Relaxed structures from a DFT study of Al on Hf's site in HfO2 (P21/c)

They can include metastable forms and reference structures, such as a clean host or a free molecule. Learned potentials proposed many of the starting structures, and made any amorphous part.

A periodic cell (AlHf23O48, charge +1), relaxed in r2SCAN:
72
Lattice="5.9776 -5.1817 -5.2301 5.9776 5.1817 -5.2301 3.3847 0 10.4407" pbc="T T T"
O 8.473 0.876 -7.043
Hf 10.163 -0.235 -6.736
Hf 7.297 2.385 -6.319
O 8.943 -1.821 -5.902
O 10.83 1.267 -5.378
O 11.291 -1.263 -5.097
O 6.252 -1.235 -5.143
O 6.21 4.034 -5.022
O 8.044 1.697 -4.457
Hf 9.806 -2.355 -4.068
Hf 9.717 2.817 -4.146
Hf 6.864 0.228 -3.718
Hf 12.003 0.227 -3.733
O 7.865 -3.662 -3.631
O 8.578 -0.882 -3.409
O 10.437 1.339 -2.762
O 5.378 -3.981 -2.744
O 5.297 1.336 -2.731
O 5.766 -1.342 -2.535
O 10.901 -1.33 -2.509
O 5.817 3.857 -2.471
O 7.862 -4.008 -2.143
O 7.637 0.929 -1.851
O 12.79 0.954 -1.908
O 2.468 0.887 -1.777
Hf 4.181 -0.207 -1.546
Hf 9.326 -0.191 -1.542
Hf 14.474 -0.176 -1.519
Hf 6.363 -2.769 -1.149
Hf 6.441 2.37 -1.089
O 3.019 -1.701 -0.786
O 8.093 -1.648 -0.819
O 8.097 3.589 -0.76
O 4.85 1.26 -0.115
O 10.006 1.278 -0.145
O 5.349 -1.275 0.086
O 10.452 -1.255 0.084
O 7.262 -3.616 0.562
O 12.369 1.647 0.746
O 7.213 1.693 0.758
Hf 8.877 -2.38 0.986
Hf 8.891 2.836 1.087
Hf 6.029 0.213 1.485
Hf 11.121 0.229 1.493
Al 0.836 -0.124 1.656
O 7.678 -0.951 1.818
O 2.506 -0.954 1.883
O 12.778 -0.95 1.885
O 7.695 4.274 1.854
O 9.556 -3.84 2.386
O 4.498 1.325 2.47
O 9.564 1.338 2.462
O 4.92 -1.326 2.714
O 10.002 -1.314 2.659
O 10.025 3.867 2.741
O 6.787 0.907 3.366
Hf 3.431 -0.259 3.66
Hf 8.447 -0.199 3.684
Hf 10.596 -2.741 3.963
Hf 5.607 -2.811 4.13
Hf 5.608 2.38 4.125
O 7.285 -1.678 4.451
O 7.291 3.527 4.455
O 9.187 -3.799 4.988
O 4.037 1.249 5.038
O 9.109 1.293 5.086
O 4.497 -1.269 5.334
O 6.337 1.703 6.002
Hf 8.107 -2.434 6.283
Hf 8.035 2.827 6.308
Hf 5.166 0.202 6.721
O 6.85 -0.913 7.035

A periodic cell (AlHf23O48, charge +1), relaxed in HSE06:
72
Lattice="5.9776 -5.1817 -5.2301 5.9776 5.1817 -5.2301 3.3847 0 10.4407" pbc="T T T"
O 8.45 0.853 -7.011
Hf 10.2 -0.164 -6.766
Hf 7.318 2.387 -6.288
O 9.026 -1.777 -5.913
O 10.869 1.271 -5.334
O 6.252 -1.238 -5.135
O 11.388 -1.218 -5.105
O 6.196 4.026 -5.014
O 7.028 -3.85 -4.614
O 8.073 1.704 -4.422
Hf 4.669 -2.35 -4.078
Hf 9.964 -2.274 -4.118
Hf 9.775 2.827 -4.148
Hf 6.893 0.206 -3.715
Hf 12.047 0.277 -3.692
O 8.59 -0.97 -3.405
O 5.197 -3.88 -2.704
O 5.336 1.334 -2.725
O 10.465 1.347 -2.728
O 5.799 -1.332 -2.508
O 10.964 -1.298 -2.511
O 5.833 3.862 -2.484
O 7.587 -4.319 -2.003
O 2.528 0.922 -1.806
O 7.656 0.873 -1.836
O 12.825 0.943 -1.829
Hf 4.221 -0.202 -1.516
Hf 9.352 -0.217 -1.533
Hf 6.445 -2.847 -1.166
Hf 6.481 2.351 -1.102
O 3.056 -1.72 -0.805
O 8.164 -1.72 -0.835
O 8.158 3.489 -0.809
O 4.858 1.294 -0.108
O 10.004 1.267 -0.127
O 5.363 -1.241 0.1
O 10.479 -1.245 0.088
O 7.241 -3.506 0.703
O 7.194 1.711 0.778
O 12.33 1.709 0.788
Hf 8.898 -2.362 1.032
Hf 8.916 2.808 1.072
Hf 6.016 0.204 1.511
Hf 11.127 0.237 1.509
O 2.576 -0.873 1.78
O 7.708 -0.897 1.815
Al 0.925 -0.157 1.778
O 7.74 4.288 1.84
O 12.793 -0.933 1.871
O 9.583 -3.827 2.449
O 9.56 1.349 2.483
O 4.43 1.373 2.464
O 4.904 -1.303 2.722
O 10.029 -1.297 2.676
O 10.055 3.855 2.745
O 6.753 0.886 3.392
Hf 3.334 -0.193 3.66
Hf 8.463 -0.194 3.696
Hf 8.495 4.921 3.687
Hf 10.718 -2.71 3.977
Hf 5.598 -2.777 4.148
Hf 5.591 2.371 4.143
O 7.306 3.479 4.436
O 7.302 -1.684 4.458
O 9.172 -3.787 5.047
O 4.016 1.261 5.07
O 9.126 1.286 5.106
O 4.498 -1.253 5.344
O 6.331 1.713 6.006
Hf 8.052 2.825 6.319
Hf 5.152 0.223 6.732
O 6.861 -0.868 7.057

A periodic cell (AlHf23O48, charge -1), relaxed in HSE06:
72
Lattice="5.9776 -5.1817 -5.2301 5.9776 5.1817 -5.2301 3.3847 0 10.4407" pbc="T T T"
O 8.493 0.901 -7.039
Hf 10.219 -0.227 -6.772
Hf 7.284 -2.855 -6.307
Hf 7.309 2.406 -6.307
O 8.997 -1.729 -6.011
O 10.857 1.255 -5.39
O 11.298 -1.278 -5.107
O 6.211 -1.211 -5.111
O 6.238 4.105 -5.03
O 7.936 -3.567 -4.41
O 8.045 1.721 -4.428
Hf 9.667 -2.436 -4.15
Hf 9.745 2.84 -4.138
Hf 6.864 0.23 -3.705
Hf 11.968 0.202 -3.72
O 8.562 -0.892 -3.413
O 5.403 -3.941 -2.827
O 10.395 1.333 -2.76
O 5.311 1.343 -2.737
O 5.791 -1.363 -2.5
O 10.882 -1.342 -2.503
O 5.829 3.854 -2.481
O 7.631 -4.342 -1.837
O 2.521 0.871 -1.831
O 7.612 0.868 -1.811
O 12.7 0.874 -1.845
Hf 4.228 -0.229 -1.539
Hf 9.332 -0.218 -1.536
Hf 14.465 -0.167 -1.519
Hf 6.456 -2.852 -1.138
Hf 6.435 2.382 -1.086
O 3.048 -1.711 -0.796
O 8.163 -1.735 -0.819
O 8.159 3.458 -0.791
O 4.865 1.249 -0.124
O 9.983 1.256 -0.127
O 5.358 -1.261 0.111
O 10.468 -1.252 0.113
O 7.189 -3.485 0.774
O 7.186 1.713 0.797
O 12.296 1.708 0.787
Hf 8.901 -2.383 1.071
Hf 8.894 2.822 1.094
Hf 6.006 0.215 1.509
Hf 11.115 0.22 1.526
Al 1.026 0.144 1.711
O 2.574 -0.881 1.828
O 7.72 -0.884 1.806
O 12.815 -0.892 1.827
O 7.709 4.305 1.811
O 9.588 -3.868 2.423
O 4.441 1.319 2.479
O 9.559 1.337 2.488
O 4.918 -1.336 2.724
O 10.019 -1.342 2.726
O 10.034 3.852 2.735
O 6.764 0.899 3.387
Hf 3.357 -0.221 3.693
Hf 8.465 -0.213 3.699
Hf 5.58 -2.807 4.136
Hf 5.602 2.389 4.132
O 7.242 -1.66 4.429
O 7.316 3.497 4.429
O 8.971 -3.75 4.904
O 4.038 1.265 5.075
O 9.127 1.312 5.09
O 4.484 -1.256 5.346
O 6.361 1.731 6.004
Hf 8.086 -2.434 6.285
Hf 8.097 2.885 6.303
Hf 5.194 0.224 6.72
O 6.878 -0.897 7.029

A periodic cell (AlHf23O48, net moment 1 μB), relaxed in HSE06:
72
Lattice="5.9776 -5.1817 -5.2301 5.9776 5.1817 -5.2301 3.3847 0 10.4407" pbc="T T T"
O 8.489 0.91 -7.048
Hf 10.192 -0.214 -6.768
Hf 7.311 2.407 -6.305
O 9.001 -1.728 -5.972
O 10.857 1.269 -5.395
O 11.329 -1.254 -5.105
O 6.241 -1.225 -5.123
O 6.218 4.11 -4.992
O 7.955 -3.68 -4.385
O 8.055 1.706 -4.429
Hf 9.827 -2.35 -4.135
Hf 9.747 2.84 -4.146
Hf 6.867 0.22 -3.711
Hf 12.005 0.244 -3.715
O 8.546 -0.962 -3.407
O 5.396 -3.96 -2.846
O 10.405 1.334 -2.761
O 5.319 1.336 -2.732
O 5.783 -1.37 -2.514
O 10.908 -1.325 -2.521
O 5.828 3.85 -2.47
O 7.609 -4.348 -1.86
O 2.506 0.886 -1.776
O 7.626 0.863 -1.826
O 12.724 0.909 -1.849
Hf 4.224 -0.224 -1.536
Hf 9.341 -0.215 -1.538
Hf 14.473 -0.154 -1.502
Hf 6.453 -2.842 -1.149
Hf 6.459 2.363 -1.09
O 3.045 -1.71 -0.792
O 8.162 -1.725 -0.826
O 8.161 3.467 -0.797
O 4.856 1.269 -0.116
O 9.984 1.266 -0.132
O 5.358 -1.248 0.1
O 10.473 -1.238 0.093
O 7.2 -3.473 0.752
O 7.184 1.72 0.791
O 12.308 1.707 0.772
Hf 8.899 -2.367 1.043
Hf 8.894 2.831 1.099
Hf 6.007 0.214 1.508
Hf 11.117 0.238 1.511
O 2.555 -0.879 1.819
O 7.717 -0.878 1.807
O 12.802 -0.903 1.845
Al 0.926 -0.01 1.799
O 7.723 4.32 1.822
O 9.594 -3.841 2.411
O 4.446 1.344 2.478
O 9.56 1.348 2.485
O 4.904 -1.322 2.717
O 10.019 -1.317 2.7
O 10.034 3.871 2.756
O 6.766 0.909 3.383
Hf 3.355 -0.203 3.687
Hf 8.456 -0.195 3.695
Hf 10.64 -2.788 4.047
Hf 5.576 -2.79 4.135
Hf 5.607 2.39 4.14
O 7.243 -1.641 4.438
O 7.317 3.508 4.439
O 9.019 -3.717 4.895
O 4.036 1.271 5.071
O 9.127 1.309 5.097
O 4.483 -1.249 5.354
O 6.348 1.728 6.012
Hf 8.079 -2.426 6.277
Hf 8.074 2.869 6.309
Hf 5.184 0.216 6.728
O 6.871 -0.886 7.043

A periodic cell (AlHf23O48, charge +1), relaxed in DD-RSH-CAM:
72
Lattice="5.9776 -5.1817 -5.2301 5.9776 5.1817 -5.2301 3.3847 0 10.4407" pbc="T T T"
O 8.459 0.867 -7.029
Hf 10.203 -0.152 -6.769
Hf 7.323 2.389 -6.292
O 9.017 -1.769 -5.898
O 10.881 1.277 -5.336
O 6.239 -1.241 -5.129
O 11.381 -1.216 -5.105
O 6.184 4.018 -5.008
O 7.016 -3.878 -4.627
O 8.084 1.688 -4.443
Hf 4.66 -2.352 -4.077
Hf 9.968 -2.267 -4.116
Hf 9.771 2.823 -4.149
Hf 6.898 0.206 -3.716
Hf 12.05 0.276 -3.695
O 8.59 -0.969 -3.392
O 5.194 -3.87 -2.699
O 5.349 1.337 -2.729
O 10.479 1.349 -2.73
O 5.791 -1.329 -2.506
O 10.955 -1.295 -2.507
O 5.828 3.87 -2.481
O 7.582 -4.322 -2.016
O 7.666 0.887 -1.851
O 2.536 0.936 -1.82
O 12.831 0.955 -1.849
Hf 4.218 -0.199 -1.517
Hf 9.351 -0.213 -1.534
Hf 6.445 -2.848 -1.169
Hf 6.488 2.357 -1.104
O 3.049 -1.705 -0.788
O 8.155 -1.709 -0.823
O 8.155 3.5 -0.79
O 4.872 1.299 -0.113
O 10.015 1.268 -0.131
O 5.349 -1.236 0.106
O 10.466 -1.248 0.093
O 7.252 -3.52 0.685
O 7.205 1.697 0.76
O 12.339 1.695 0.77
Hf 8.893 -2.366 1.031
Hf 8.914 2.805 1.075
Hf 6.02 0.205 1.511
Hf 11.134 0.234 1.507
O 2.563 -0.898 1.802
O 7.702 -0.91 1.829
Al 0.928 -0.171 1.777
O 12.79 -0.945 1.887
O 7.733 4.277 1.854
O 9.593 -3.829 2.446
O 9.572 1.343 2.476
O 4.441 1.371 2.458
O 4.89 -1.297 2.725
O 10.02 -1.295 2.682
O 10.042 3.858 2.752
O 6.761 0.9 3.376
Hf 3.328 -0.19 3.661
Hf 8.458 -0.19 3.696
Hf 8.487 4.919 3.691
Hf 10.716 -2.708 3.982
Hf 5.601 -2.776 4.149
Hf 5.596 2.373 4.144
O 7.294 -1.671 4.471
O 7.295 3.49 4.451
O 9.182 -3.792 5.049
O 4.026 1.264 5.066
O 9.138 1.287 5.1
O 4.491 -1.259 5.353
O 6.338 1.699 5.99
Hf 8.051 2.825 6.317
Hf 5.158 0.219 6.732
O 6.853 -0.879 7.073

A periodic cell (AlHf23O48, charge -1), relaxed in DD-RSH-CAM:
72
Lattice="5.9776 -5.1817 -5.2301 5.9776 5.1817 -5.2301 3.3847 0 10.4407" pbc="T T T"
O 8.501 0.908 -7.052
Hf 10.217 -0.226 -6.772
Hf 7.287 -2.852 -6.308
Hf 7.315 2.407 -6.309
O 8.992 -1.723 -5.998
O 10.867 1.255 -5.393
O 11.291 -1.279 -5.103
O 6.201 -1.21 -5.107
O 6.229 4.102 -5.025
O 7.942 -3.574 -4.42
O 8.052 1.711 -4.44
Hf 9.667 -2.437 -4.15
Hf 9.738 2.839 -4.138
Hf 6.869 0.227 -3.705
Hf 11.973 0.2 -3.718
O 8.557 -0.903 -3.401
O 5.411 -3.939 -2.83
O 10.405 1.331 -2.764
O 5.321 1.339 -2.74
O 5.781 -1.362 -2.496
O 10.874 -1.34 -2.497
O 5.818 3.852 -2.475
O 12.706 0.885 -1.856
O 7.635 -4.334 -1.849
O 2.527 0.879 -1.842
O 7.618 0.876 -1.823
Hf 4.223 -0.228 -1.54
Hf 9.329 -0.216 -1.536
Hf 14.462 -0.164 -1.517
Hf 6.46 -2.851 -1.138
Hf 6.439 2.384 -1.086
O 3.043 -1.704 -0.785
O 8.158 -1.726 -0.808
O 8.152 3.467 -0.779
O 4.874 1.249 -0.128
O 9.993 1.257 -0.131
O 5.347 -1.262 0.116
O 10.459 -1.253 0.116
O 7.195 -3.494 0.762
O 7.192 1.703 0.785
O 12.302 1.699 0.774
Hf 8.896 -2.386 1.07
Hf 8.89 2.82 1.094
Hf 6.01 0.213 1.51
Hf 11.121 0.218 1.525
Al 1.029 0.144 1.714
O 2.565 -0.888 1.838
O 7.714 -0.893 1.817
O 12.81 -0.9 1.839
O 7.704 4.296 1.824
O 9.597 -3.869 2.419
O 4.449 1.317 2.476
O 9.569 1.334 2.483
O 4.906 -1.333 2.727
O 10.009 -1.339 2.728
O 10.024 3.853 2.739
O 6.77 0.907 3.376
Hf 3.35 -0.218 3.692
Hf 8.461 -0.211 3.698
Hf 5.585 -2.804 4.136
Hf 5.607 2.391 4.133
O 7.237 -1.652 4.439
O 7.31 3.506 4.442
O 8.978 -3.744 4.897
O 4.047 1.266 5.071
O 9.138 1.315 5.087
O 4.474 -1.256 5.349
O 6.367 1.722 5.993
Hf 8.082 -2.437 6.282
Hf 8.094 2.883 6.304
Hf 5.197 0.222 6.721
O 6.871 -0.906 7.041

A periodic cell (AlHf23O48, net moment 1 μB), relaxed in DD-RSH-CAM:
72
Lattice="5.9776 -5.1817 -5.2301 5.9776 5.1817 -5.2301 3.3847 0 10.4407" pbc="T T T"
O 8.496 0.915 -7.064
Hf 10.185 -0.217 -6.766
Hf 7.313 2.403 -6.307
O 8.996 -1.724 -5.963
O 10.867 1.263 -5.403
O 11.324 -1.258 -5.1
O 6.231 -1.229 -5.122
O 6.207 4.1 -4.982
O 7.955 -3.681 -4.395
O 8.062 1.688 -4.448
Hf 9.831 -2.349 -4.135
Hf 9.737 2.836 -4.145
Hf 6.871 0.213 -3.713
Hf 12.01 0.241 -3.716
O 8.544 -0.971 -3.396
O 5.406 -3.966 -2.854
O 10.414 1.332 -2.769
O 5.328 1.329 -2.737
O 5.774 -1.374 -2.511
O 10.9 -1.325 -2.517
O 5.812 3.843 -2.46
O 7.61 -4.348 -1.871
O 12.727 0.914 -1.86
O 2.508 0.891 -1.787
O 7.634 0.87 -1.841
Hf 4.218 -0.228 -1.539
Hf 9.338 -0.216 -1.54
Hf 14.467 -0.156 -1.5
Hf 6.454 -2.848 -1.152
Hf 6.463 2.357 -1.09
O 3.034 -1.703 -0.781
O 8.153 -1.718 -0.817
O 8.15 3.472 -0.78
O 4.863 1.266 -0.122
O 9.993 1.265 -0.137
O 5.342 -1.253 0.105
O 10.462 -1.244 0.095
O 7.205 -3.482 0.741
O 7.188 1.704 0.78
O 12.314 1.696 0.759
Hf 8.893 -2.37 1.041
Hf 8.887 2.828 1.097
Hf 6.006 0.207 1.508
Hf 11.12 0.234 1.507
O 2.535 -0.906 1.841
O 7.708 -0.889 1.817
Al 0.916 -0.037 1.821
O 7.717 4.31 1.835
O 12.796 -0.915 1.855
O 9.602 -3.842 2.404
O 4.451 1.339 2.471
O 9.569 1.344 2.478
O 4.893 -1.322 2.722
O 10.009 -1.317 2.7
O 10.023 3.867 2.76
O 6.769 0.914 3.372
Hf 3.345 -0.208 3.687
Hf 8.449 -0.195 3.691
Hf 10.641 -2.786 4.039
Hf 5.579 -2.79 4.134
Hf 5.606 2.388 4.139
O 7.238 -1.636 4.447
O 7.309 3.51 4.451
O 9.022 -3.714 4.881
O 4.041 1.269 5.064
O 9.133 1.306 5.091
O 4.47 -1.252 5.357
O 6.351 1.715 6
Hf 8.079 -2.435 6.271
Hf 8.067 2.859 6.309
Hf 5.184 0.21 6.728
O 6.862 -0.901 7.052
